Computed properties of AuPdIn (C2/m)

This crystal was modelled from PtPdIn (C2/m) by replacing Pt by Au.

How was it computed?
The geometry is from r2SCAN (500 eV cutoff) under symmetry constraints. Values from PBEsol follow a separate relaxation.

Computing times, on virtual CPUs of a shared Intel Xeon server
Method | k-points | One run
r2SCAN | 11×11×8 | 3.6 min on 1 CPU
PBEsol | 11×11×8 | 3 min on 1 CPU
r2SCAN+SOC | 11×11×8 | 3.1 min on 4 CPUs
One run is the wall time to compute the 6-atom cell from scratch, at fixed geometry with those k-points, plus any analysis of its bands, orbitals and charges, which differs between methods.

The plasma energy is the unscreened one, from the bands' slopes on the Fermi surface, which was sampled on a fine grid of its own, and not on the k-mesh. It is not the plasmon's energy, which is shifted by transitions between bands. Among metals that have been measured, Drude fits to optical data mostly come within 10% of such values for simple and noble metals. They are up to about 40% lower for transition metals and their compounds, and lower still for strongly correlated ones. The mean over directions is a root mean square. Spin-orbit coupling can matter with Au: in tests on metals with 5d elements, it lowered the plasma energy by 5% typically and 17% at most. The resistivity is only the part that phonons cause in a perfect, ordered crystal, by the Boltzmann equation with harmonic phonons and no thermal expansion. In tests, half of 74 compounds measured 1.1 to 2 times r2SCAN's value, or 1.2 to 2.1 times PBEsol's, in part from their defects. A quarter measured more, carbides often several times as much, and a few about a third less than was computed. Spin-orbit coupling is left out, and can matter with Au: in tests with Ta, W, Re, Ir and Pt, leaving it out put the resistivity 4 to 36% low. The mean over directions is the inverse of the mean conductivity, and is near a polycrystal's value.

Where are the atoms?
{"space_group": "C2/m (No. 12)", "abc_angstrom": [8.71, 4.367, 5.662], "angles": [90, 101.47, 90], "sites": [["Pd", "4i", 0.3352, 0, 0.2006], ["In", "4i", 0.6624, 0, 0.293], ["Au", "2a", 0, 0, 0], ["Au", "2c", 0, 0, 0.5]]}

What is known of its stability?
At 0 K, r2SCAN finds no imaginary vibration in a supercell of 192 atoms.

What does the calculation predict?
Property | r2SCAN | PBEsol
Formation energy (eV/atom) | −0.383 | −0.359
Volume per atom (Å³) | 17.59 | 17.19
Resistivity from phonons at 300 K (mean over directions), in μΩ cm | 12.7 | 12.0
Drude plasma energy (mean over directions), in eV | 7.46 | 7.16

It has no band gap in r2SCAN. The hybrid HSE06 in a DFT program has no result, as it relaxes the crystal to another structure.